Relaxed structures: Ge3Si

Films of Ge3Si with (11-20) faces were cut to different thicknesses. Hydrogen caps every broken bond. Indices refer to the conventional cell of the ordered crystal (R3m). On the cubic axes of the simpler crystal in which Si and Ge aren't told apart, (11-20) is of the type {110}. The in-plane lattice was held at the bulk's, and all atoms relaxed.

The (11-20) surface of Ge3Si (R3m), 5.9 Å film, hydrogen-capped, relaxed in LDA (GPAW):
20
Lattice="6.8184 0 0 -2.2759 6.4323 0 0 0 19.4894" pbc="T T F"
H 6.393 0.252 6.526
H 4.968 3.765 6.528
H 2.65 0.489 6.561
H 1.862 3.557 6.598
Ge 5.667 0.807 7.79
Ge -1.103 3.22 7.785
Si 1.124 4.036 7.823
Ge 1.119 6.413 7.834
Ge 0.021 0.009 9.745
Si 2.261 0.816 9.745
Ge 2.25 3.206 9.745
Ge 4.546 4.016 9.745
Ge 5.667 0.807 11.699
Ge -1.103 3.22 11.705
Si 1.124 4.036 11.666
Ge 1.119 6.413 11.655
H 2.65 0.489 12.929
H 1.862 3.557 12.891
H 6.393 0.252 12.963
H 4.968 3.765 12.961

The (11-20) surface of Ge3Si (R3m), 7.9 Å film, hydrogen-capped, relaxed in LDA (GPAW):
24
Lattice="6.8184 0 0 -2.2759 6.4323 0 0 0 21.4547" pbc="T T F"
H 6.393 0.242 6.52
H 4.967 3.77 6.517
H 2.638 0.494 6.577
H 1.874 3.558 6.605
Ge 5.667 0.808 7.781
Ge -1.103 3.219 7.771
Si 1.124 4.036 7.822
Ge 1.122 6.413 7.84
Ge 0.023 0.01 9.741
Ge 4.546 4.015 9.737
Si 2.268 0.812 9.76
Ge 2.245 3.207 9.753
Ge 5.684 0.799 11.718
Ge -1.115 3.226 11.713
Si 1.13 4.028 11.694
Ge 1.107 6.423 11.702
Si 2.261 0.82 13.633
Ge 2.26 3.196 13.614
Ge 0.035 0.003 13.684
Ge 4.529 4.024 13.674
H 3.012 0.342 14.85
H 6.105 0.554 14.938
H 5.255 3.458 14.934
H 1.5 3.71 14.878

The (11-20) surface of Ge3Si (R3m), 9.8 Å film, hydrogen-capped, relaxed in LDA (GPAW):
28
Lattice="6.8184 0 0 -2.2759 6.4323 0 0 0 23.4201" pbc="T T F"
H 6.386 0.241 6.51
H 4.974 3.774 6.511
H 2.631 0.489 6.581
H 1.881 3.559 6.615
Ge 5.665 0.809 7.773
Ge -1.1 3.219 7.766
Si 1.125 4.036 7.83
Ge 1.12 6.412 7.843
Ge 0.022 0.01 9.73
Ge 4.547 4.017 9.729
Si 2.265 0.812 9.761
Ge 2.248 3.207 9.76
Ge 5.68 0.8 11.71
Ge -1.113 3.227 11.71
Si 1.136 4.024 11.71
Ge 1.102 6.424 11.71
Ge 0.022 0.01 13.69
Si 2.265 0.812 13.659
Ge 2.248 3.207 13.66
Ge 4.547 4.017 13.691
Ge 5.665 0.809 15.648
Si 1.125 4.036 15.59
Ge 1.12 6.412 15.577
Ge -1.1 3.219 15.654
H 2.631 0.489 16.84
H 1.881 3.559 16.805
H 6.386 0.241 16.91
H 4.974 3.774 16.909

The (11-20) surface of Ge3Si (R3m), 11.8 Å film, hydrogen-capped, relaxed in LDA (GPAW):
32
Lattice="6.8184 0 0 -2.2759 6.4323 0 0 0 25.3855" pbc="T T F"
H 6.381 0.239 6.504
H 4.979 3.773 6.502
H 2.628 0.489 6.588
H 1.884 3.561 6.618
Ge 5.666 0.808 7.769
Ge -1.1 3.219 7.76
Si 1.125 4.036 7.832
Ge 1.121 6.412 7.848
Ge 0.024 0.009 9.726
Ge 4.545 4.017 9.722
Si 2.266 0.812 9.767
Ge 2.248 3.206 9.763
Ge 5.681 0.801 11.703
Ge -1.114 3.226 11.7
Si 1.134 4.024 11.711
Ge 1.105 6.424 11.716
Ge 0.024 0.01 13.686
Si 2.272 0.808 13.674
Ge 2.243 3.208 13.67
Ge 4.543 4.017 13.683
Si 1.128 4.028 15.618
Ge 1.11 6.423 15.623
Ge 5.683 0.801 15.663
Ge -1.114 3.225 15.66
Ge 2.259 3.196 17.537
Ge 0.038 0.003 17.626
Si 2.263 0.819 17.554
Ge 4.528 4.025 17.617
H 3.022 0.345 18.767
H 1.49 3.705 18.797
H 6.117 0.557 18.883
H 5.243 3.455 18.881
